Relaxed structures: CoNiGe2

Films of CoNiGe2 with (010) faces were cut to different thicknesses. Each has the bulk's composition, and bare surfaces. Indices refer to the conventional cell of the ordered crystal (Pmn21). The in-plane lattice was held at the bulk's, and all atoms relaxed.

The (010) surface of CoNiGe2 (Pmn21), 5.3 Å film, relaxed in r2SCAN (VASP):
8
Lattice="5.9136 0 0 0 3.3818 0 0 0 17.6556" pbc="T T F"
Ge 0.482 1.691 6.579
Ni 4.153 1.691 7.512
Co 1.772 0 7.579
Ge 5.421 0 8.501
Ge 2.464 1.691 9.155
Ni 1.196 0 10.144
Co 4.728 1.691 10.076
Ge 3.439 0 11.076

The (010) surface of CoNiGe2 (Pmn21), 10.6 Å film, relaxed in r2SCAN (VASP):
16
Lattice="5.9136 0 0 0 3.3818 0 0 0 22.9544" pbc="T T F"
Ge 0.508 1.691 6.646
Ni 4.156 1.691 7.541
Co 1.809 0 7.627
Ge 5.418 0 8.515
Ge 2.482 1.691 9.144
Ni 1.143 0 10.186
Co 4.718 1.691 10.155
Ge 3.419 0 11.166
Ge 0.462 1.691 11.789
Co 1.762 0 12.8
Ni 4.1 1.691 12.768
Ge 5.439 0 13.811
Ge 2.461 1.691 14.44
Co 4.766 1.691 15.327
Ni 1.2 0 15.413
Ge 3.465 0 16.308

The (010) surface of CoNiGe2 (Pmn21), 10.6 Å film, relaxed in PBEsol (VASP):
16
Lattice="5.8608 0 0 0 3.336 0 0 0 22.9544" pbc="T T F"
Ge 0.513 1.668 6.597
Ni 4.081 1.668 7.472
Co 1.843 0 7.592
Ge 5.355 0 8.484
Ge 2.457 1.668 9.135
Co 4.703 1.668 10.13
Ni 1.101 0 10.177
Ge 3.389 0 11.157
Ge 0.459 1.668 11.798
Co 1.773 0 12.824
Ni 4.031 1.668 12.777
Ge 5.388 0 13.82
Ge 2.425 1.668 14.471
Co 4.773 1.668 15.363
Ni 1.151 0 15.483
Ge 3.444 0 16.358

The (010) surface of CoNiGe2 (Pmn21), 15.9 Å film, relaxed in r2SCAN (VASP):
24
Lattice="5.9136 0 0 0 3.3818 0 0 0 28.2531" pbc="T T F"
Ge 0.522 1.691 6.688
Ni 4.166 1.691 7.578
Co 1.827 0 7.658
Ge 5.426 0 8.552
Ge 2.488 1.691 9.175
Ni 1.149 0 10.223
Co 4.724 1.691 10.194
Ge 3.421 0 11.196
Ge 0.467 1.691 11.818
Co 1.761 0 12.843
Ni 4.105 1.691 12.793
Ge 5.426 0 13.835
Ge 2.469 1.691 14.418
Co 4.718 1.691 15.41
Ni 1.148 0 15.46
Ge 3.424 0 16.435
Ge 0.464 1.691 17.057
Ni 4.105 1.691 18.03
Co 1.767 0 18.06
Ge 5.445 0 19.078
Ge 2.469 1.691 19.701
Co 4.784 1.691 20.595
Ni 1.209 0 20.675
Ge 3.479 0 21.565

The (010) surface of CoNiGe2 (Pmn21), 15.9 Å film, relaxed in PBEsol (VASP):
24
Lattice="5.8608 0 0 0 3.336 0 0 0 28.2531" pbc="T T F"
Ge 0.522 1.668 6.617
Ni 4.091 1.668 7.488
Co 1.858 0 7.6
Ge 5.364 0 8.501
Ge 2.462 1.668 9.145
Co 4.708 1.668 10.149
Ni 1.11 0 10.192
Ge 3.392 0 11.167
Ge 0.467 1.668 11.805
Co 1.771 0 12.84
Ni 4.046 1.668 12.773
Ge 5.375 0 13.827
Ge 2.444 1.668 14.426
Co 4.701 1.668 15.413
Ni 1.116 0 15.48
Ge 3.397 0 16.448
Ge 0.461 1.668 17.086
Co 1.777 0 18.104
Ni 4.04 1.668 18.061
Ge 5.393 0 19.108
Ge 2.433 1.668 19.752
Co 4.788 1.668 20.653
Ni 1.16 0 20.765
Ge 3.453 0 21.636
